Crystal record: LuNbSi2 (Pmc21)

LuNbSi2 was modelled from ScNbSi2 (Pmc21; itself made from TiSi by substitution) by replacing Sc by Lu.

The geometry is from PBE (420 eV cutoff) under symmetry constraints. Values from the machine-learned potential PET-OMAD-S follow a separate relaxation.

Computing times, on virtual CPUs of a shared Intel Xeon (Granite Rapids) server
Method | k-points | One run
PBE | 11×8×6 | 1.8 min on 2 CPUs
r2SCAN+SOC | 11×8×6 | 13 min on 4 CPUs
PET-OMAD-S | n/a | under 1 s on 1 CPU
One run is the wall time to compute the 8-atom cell from scratch, at fixed geometry with those k-points, plus any analysis of its bands, orbitals and charges, which differs between methods.

The density of states is a broadened average over interpolated bands, and can be 20% or more from the value at the Fermi level itself.

The crystal is orthorhombic (Pmc21). Its primitive cell in POSCAR format:
LuNbSi2
1.0
3.7781 0 0
0 5.2906 0
0 0 6.9282
Si Lu Nb
4 2 2
Direct
0 0.6207 0.5403
0.5 0.8899 0.4566
0.5 0.1101 0.9566
0 0.3793 0.0403
0.5 0.3743 0.3259
0.5 0.6257 0.8259
0 0.1242 0.6772
0 0.8758 0.1772

Property | Method and value
Formation energy (eV/atom) | PBE gives −0.652, PET-OMAD-S gives −0.701
Volume per atom (Å³) | PBE gives 17.31, PET-OMAD-S gives 16.83
Bulk modulus (GPa) | PET-OMAD-S gives 138
Density of states at E_F (states/eV per atom) | PBE gives 0.27

It has no band gap in PBE.

At 0 K, PET-OMAD-S finds no imaginary vibration in a supercell of 64 atoms.